Crystal record: MgCdCl2 (P63/mmc)

MgCdCl2 was derived from MgHgCl2 (R-3m) by replacing Hg by Cd, then relaxing it anew from a structure of space group P63/mmc.

Our DFT code relaxed the cell in rVV10, with our DFT code's soft PAW datasets, plane waves to 420 eV, Gaussian smearing of 0.02 eV. That geometry also served for TASK (VASP) and the hybrid HISS (our DFT code). A copy was also relaxed with r2SCAN+rVV10 (VASP).

Computing times, on virtual CPUs of a shared AMD EPYC server
Method | k-points | One run
rVV10 (our DFT code) | 8×8×1 | 18 s on 1 CPU
r2SCAN+rVV10 (VASP) | 8×8×1 | not given
TASK (VASP) | 8×8×1 | not given
HISS (our DFT code) | 4×4×1 | 33 s on 1 CPU
HSE06 (our DFT code) | 4×4×1 | 32 s on 1 CPU
One run is the wall time to compute the 8-atom cell from scratch, at fixed geometry with those k-points, plus any analysis of its bands, orbitals and charges, which differs between methods. Semilocal runs correct the energies, forces and stresses of HISS (our DFT code) and HSE06 (our DFT code) for a coarse k-mesh, and a single run's time leaves them out.

A machine-learned potential finds that this structure, once disturbed, distorts and gains at least 19 meV per atom. TASK is a meta-GGA for band gaps, whose exchange depends strongly on the kinetic energy density, with LDA correlation. HISS is a doubly range-separated hybrid on PBE, with exact exchange only at middle range. The geometry comes from the rVV10 functional, which tends to make lattice constants too large, by up to about 3%.

The crystal is hexagonal (P63/mmc). Its primitive cell in fractional coordinates:
a, b, c = 3.599, 3.599, 19.869 Å; α, β, γ = 90°, 90°, 120°
Mg 0 0 0
Mg 0 0 0.5
Cl 0.3333 0.6667 0.0705
Cl 0.6667 0.3333 0.9295
Cl 0.6667 0.3333 0.5705
Cl 0.3333 0.6667 0.4295
Cd 0.3333 0.6667 0.25
Cd 0.6667 0.3333 0.75

Mg has 6 Cl at 2.51 Å.

At 0 K, rVV10 finds a vibration that is very soft or unstable. In rVV10 another structure, of space group C2/m, lies 15 meV/atom lower.

Property | Method and value
Band gap (eV) | rVV10 gives 0.19, r2SCAN+rVV10 gives 0.00, TASK gives 0.60, HISS gives 0.03
Formation energy (eV/atom) | rVV10 gives −1.432, r2SCAN+rVV10 gives −1.448
Volume per atom (Å³) | rVV10 gives 27.87, r2SCAN+rVV10 gives 26.72
Harmonic-mean electron mass (m_e) | TASK gives 0.155
Harmonic-mean hole mass (m_e) | TASK gives 0.32
Highest TO phonon at Γ (cm⁻¹) | rVV10 gives 394, r2SCAN+rVV10 gives 392